Relaxed structures: SiC

In SiC, one C atom in 36 (site 2 of 2) was replaced by As or Sn. All runs used one cell of 72 atoms, in which the atoms and the lattice relaxed.

As substituting for C (site 2 of 2) in SiC (P63mc), 1 in 36, relaxed in PBEsol:
{"group": "P3m1", "cell": {"a": 9.295, "c": 10.143}, "sites": [["As", "1a", 0, 0, 0.4376], ["C", "1b", "1/3", "2/3", 0.4378], ["C", "1c", "2/3", "1/3", 0.4383], ["C", "3d", 0.111, 0.5555, 0.9383], ["C", "3d", 0.1114, 0.2228, 0.9376], ["C", "3d", 0.2221, 0.4441, 0.188], ["C", "3d", 0.2224, 0.4448, 0.6872], ["C", "3d", 0.2262, 0.1131, 0.6932], ["C", "3d", 0.2268, 0.1134, 0.1814], ["C", "3d", 0.4475, 0.2238, 0.9385], ["C", "3d", 0.5556, 0.1112, 0.6878], ["C", "3d", 0.5557, 0.1114, 0.1876], ["C", "6e", 0.0004, 0.3378, 0.4376], ["Si", "1a", 0, 0, 0.2186], ["Si", "1b", "1/3", "2/3", 0.2501], ["Si", "1c", "2/3", "1/3", 0.2502], ["Si", "3d", 0.111, 0.5555, 0.7503], ["Si", "3d", 0.112, 0.224, 0.7506], ["Si", "3d", 0.2224, 0.4447, 0.0001], ["Si", "3d", 0.2226, 0.4453, 0.5005], ["Si", "3d", 0.2255, 0.1127, 0.9955], ["Si", "3d", 0.257, 0.1285, 0.5111], ["Si", "3d", 0.4481, 0.2241, 0.7531], ["Si", "3d", 0.5555, 0.111, 0.0009], ["Si", "3d", 0.5557, 0.1113, 0.5005], ["Si", "6e", 0.3339, 0.0004, 0.2491]]}
